Relaxed structures: ZrVSi

Shear strain was applied to ZrVSi between [001] and [100]. The strain is the decrease of the right angle between them, in hundredths of a radian. Only the atoms relaxed in the strained cells.

ZrVSi (P4/nmm), +1.5% shear strain between [001] and [100], relaxed in PBE (Quantum ESPRESSO):
{"group": "P2_1/m", "cell": {"a": 3.687, "b": 3.687, "c": 7.237, "beta": 90.86}, "sites": [["Si", "2e", 0.2488, 0.75, 0.7547], ["V", "2e", 0.249, 0.25, 0], ["Zr", "2e", 0.2517, 0.75, 0.3589]]}

ZrVSi (P4/nmm), +3% shear strain between [001] and [100], relaxed in PBE (Quantum ESPRESSO):
{"group": "P2_1/m", "cell": {"a": 3.687, "b": 3.687, "c": 7.237, "beta": 91.72}, "sites": [["Si", "2e", 0.2475, 0.75, 0.7546], ["V", "2e", 0.2481, 0.25, 0.9999], ["Zr", "2e", 0.2535, 0.75, 0.3589]]}

ZrVSi (P4/nmm), +4.5% shear strain between [001] and [100], relaxed in PBE (Quantum ESPRESSO):
{"group": "P2_1/m", "cell": {"a": 3.688, "b": 3.687, "c": 7.238, "beta": 92.58}, "sites": [["Si", "2e", 0.2464, 0.75, 0.7544], ["V", "2e", 0.2471, 0.25, 0.9997], ["Zr", "2e", 0.2552, 0.75, 0.3588]]}
